Relaxed structures: MgZnHfSnO6

A uniaxial stress strained MgZnHfSnO6 along [0001]. Positive strain is tensile. Indices refer to the conventional cell of the ordered crystal (R3). The atoms and the rest of the lattice relaxed, so that the only stress is the imposed one.

MgZnHfSnO6 (R3), relaxed in r2SCAN (VASP):
{"group": "R3", "cell": {"a": 5.248, "c": 14.227}, "sites": [["Hf", "3a", 0, 0, 0.5051], ["Mg", "3a", 0, 0, 0.2958], ["O", "9b", 0.0295, 0.3537, 0.5713], ["O", "9b", 0.0404, 0.6806, 0.0683], ["Sn", "3a", 0, 0, 0.9982], ["Zn", "3a", 0, 0, 0.7791]]}

MgZnHfSnO6 (R3), relaxed in SCAN (VASP):
{"group": "R3", "cell": {"a": 5.234, "c": 14.186}, "sites": [["Hf", "3a", 0, 0, 0.4943], ["Mg", "3a", 0, 0, 0.704], ["O", "9b", 0.0094, 0.3133, 0.0954], ["O", "9b", 0.0136, 0.7072, 0.5985], ["Sn", "3a", 0, 0, 0.0016], ["Zn", "3a", 0, 0, 0.2213]]}

MgZnHfSnO6 (R3), -1.2% uniaxial strain along [0001], relaxed in r2SCAN (VASP):
{"group": "R3", "cell": {"a": 5.264, "c": 14.057}, "sites": [["Hf", "3a", 0, 0, 0.5055], ["Mg", "3a", 0, 0, 0.2949], ["O", "9b", 0.0299, 0.3547, 0.5711], ["O", "9b", 0.0403, 0.68, 0.0683], ["Sn", "3a", 0, 0, 0.9989], ["Zn", "3a", 0, 0, 0.7795]]}

MgZnHfSnO6 (R3), -1.2% uniaxial strain along [0001], relaxed in PBEsol (VASP):
{"group": "R3", "cell": {"a": 5.267, "c": 14.051}, "sites": [["Hf", "3a", 0, 0, 0.4944], ["Mg", "3a", 0, 0, 0.7056], ["O", "9b", 0.0089, 0.3118, 0.0958], ["O", "9b", 0.0124, 0.7072, 0.5981], ["Sn", "3a", 0, 0, 0.0008], ["Zn", "3a", 0, 0, 0.2204]]}

MgZnHfSnO6 (R3), -1.2% uniaxial strain along [0001], relaxed in SCAN (VASP):
{"group": "R3", "cell": {"a": 5.25, "c": 14.013}, "sites": [["Hf", "3a", 0, 0, 0.494], ["Mg", "3a", 0, 0, 0.7049], ["O", "9b", 0.0087, 0.312, 0.0957], ["O", "9b", 0.0128, 0.7069, 0.5985], ["Sn", "3a", 0, 0, 0.0009], ["Zn", "3a", 0, 0, 0.2203]]}

MgZnHfSnO6 (R3), +1.2% uniaxial strain along [0001], relaxed in r2SCAN (VASP):
{"group": "R3", "cell": {"a": 5.232, "c": 14.399}, "sites": [["Hf", "3a", 0, 0, 0.4954], ["Mg", "3a", 0, 0, 0.7034], ["O", "9b", 0.0096, 0.3139, 0.0951], ["O", "9b", 0.0145, 0.7072, 0.5984], ["Sn", "3a", 0, 0, 0.0024], ["Zn", "3a", 0, 0, 0.2211]]}

MgZnHfSnO6 (R3), +1.2% uniaxial strain along [0001], relaxed in PBEsol (VASP):
{"group": "R3", "cell": {"a": 5.234, "c": 14.392}, "sites": [["Hf", "3a", 0, 0, 0.4954], ["Mg", "3a", 0, 0, 0.7039], ["O", "9b", 0.01, 0.3136, 0.0955], ["O", "9b", 0.0136, 0.7073, 0.5982], ["Sn", "3a", 0, 0, 0.002], ["Zn", "3a", 0, 0, 0.2205]]}

MgZnHfSnO6 (R3), +1.2% uniaxial strain along [0001], relaxed in SCAN (VASP):
{"group": "R3", "cell": {"a": 5.218, "c": 14.353}, "sites": [["Hf", "3a", 0, 0, 0.4948], ["Mg", "3a", 0, 0, 0.7032], ["O", "9b", 0.0098, 0.3141, 0.0953], ["O", "9b", 0.0141, 0.7072, 0.5985], ["Sn", "3a", 0, 0, 0.0022], ["Zn", "3a", 0, 0, 0.2213]]}

MgZnHfSnO6 (R3), +2.4% uniaxial strain along [0001], relaxed in r2SCAN (VASP):
{"group": "R3", "cell": {"a": 5.216, "c": 14.57}, "sites": [["Hf", "3a", 0, 0, 0.5042], ["Mg", "3a", 0, 0, 0.2973], ["O", "9b", 0.0286, 0.352, 0.5716], ["O", "9b", 0.0406, 0.6817, 0.0682], ["Sn", "3a", 0, 0, 0.997], ["Zn", "3a", 0, 0, 0.779]]}

MgZnHfSnO6 (R3), +2.4% uniaxial strain along [0001], relaxed in PBEsol (VASP):
{"group": "R3", "cell": {"a": 5.219, "c": 14.563}, "sites": [["Hf", "3a", 0, 0, 0.4958], ["Mg", "3a", 0, 0, 0.7031], ["O", "9b", 0.0105, 0.3146, 0.0953], ["O", "9b", 0.0142, 0.7075, 0.5982], ["Sn", "3a", 0, 0, 0.0027], ["Zn", "3a", 0, 0, 0.2208]]}

MgZnHfSnO6 (R3), +2.4% uniaxial strain along [0001], other dimensions held, relaxed in r2SCAN (VASP):
{"group": "R3", "cell": {"a": 5.248, "c": 14.57}, "sites": [["Hf", "3a", 0, 0, 0.5048], ["Mg", "3a", 0, 0, 0.2972], ["O", "9b", 0.0287, 0.3501, 0.5725], ["O", "9b", 0.0413, 0.6829, 0.0686], ["Sn", "3a", 0, 0, 0.9967], ["Zn", "3a", 0, 0, 0.7752]]}

MgZnHfSnO6 (R3), +2.4% uniaxial strain along [0001], other dimensions held, relaxed in PBEsol (VASP):
{"group": "R3", "cell": {"a": 5.25, "c": 14.563}, "sites": [["Hf", "3a", 0, 0, 0.4954], ["Mg", "3a", 0, 0, 0.7034], ["O", "9b", 0.0122, 0.3159, 0.0948], ["O", "9b", 0.015, 0.708, 0.5979], ["Sn", "3a", 0, 0, 0.0028], ["Zn", "3a", 0, 0, 0.2231]]}
